Relaxed structures: TaNb3P4

In TaNb3P4, every P atom was replaced by N or As. Each began in the structure of TaNb3P4, and the atoms and the lattice relaxed within its symmetry.

TaNb3N4 (Cm), relaxed in PBEsol (VASP):
{"group": "Cm", "cell": {"a": 10.629, "b": 2.886, "c": 5.773, "beta": 105.76}, "sites": [["N", "2a", 0.1667, 0.5, 0.5839], ["N", "2a", 0.1671, 0.5, 0.083], ["N", "2a", 0.4184, 0.5, 0.4609], ["N", "2a", 0.4188, 0.5, 0.9578], ["Nb", "2a", 0.2491, 0, 0.3749], ["Nb", "2a", 0.2497, 0, 0.8745], ["Nb", "2a", 0.4994, 0, 0.2498], ["Ta", "2a", 0.0002, 0.5, 0.75]]}

TaNb3As4 (Cm), relaxed in PBEsol (VASP):
{"group": "Cm", "cell": {"a": 12.111, "b": 3.433, "c": 6.884, "beta": 106.5}, "sites": [["As", "2a", 0.082, 0, 0.5411], ["As", "2a", 0.0823, 0, 0.0409], ["As", "2a", 0.332, 0, 0.9158], ["As", "2a", 0.3323, 0, 0.4164], ["Nb", "2a", 0.0005, 0.5, 0.7503], ["Nb", "2a", 0.2504, 0.5, 0.6248], ["Nb", "2a", 0.2507, 0.5, 0.1259], ["Ta", "2a", 0.0002, 0.5, 0.25]]}

TaNb3As4 (Cm), held on the lattice of TaNb3P4, relaxed in r2SCAN (VASP):
{"group": "Cm", "cell": {"a": 11.921, "b": 3.33, "c": 6.672, "beta": 106.25}, "sites": [["As", "2a", 0.1673, 0.5, 0.5834], ["As", "2a", 0.1676, 0.5, 0.0841], ["As", "2a", 0.4172, 0.5, 0.9589], ["As", "2a", 0.4175, 0.5, 0.4585], ["Nb", "2a", 0.2497, 0, 0.8745], ["Nb", "2a", 0.25, 0, 0.3754], ["Nb", "2a", 0.4998, 0, 0.2498], ["Ta", "2a", 0.0002, 0.5, 0.7502]]}

TaNb3As4 (Cm), held on the lattice of TaNb3P4, relaxed in PBEsol (VASP):
{"group": "Cm", "cell": {"a": 11.782, "b": 3.311, "c": 6.638, "beta": 106.36}, "sites": [["As", "2a", 0.1677, 0.5, 0.5835], ["As", "2a", 0.168, 0.5, 0.0844], ["As", "2a", 0.4174, 0.5, 0.9594], ["As", "2a", 0.4178, 0.5, 0.4582], ["Nb", "2a", 0.2494, 0, 0.8743], ["Nb", "2a", 0.2497, 0, 0.3752], ["Nb", "2a", 0.4997, 0, 0.2497], ["Ta", "2a", 0.4998, 0, 0.75]]}
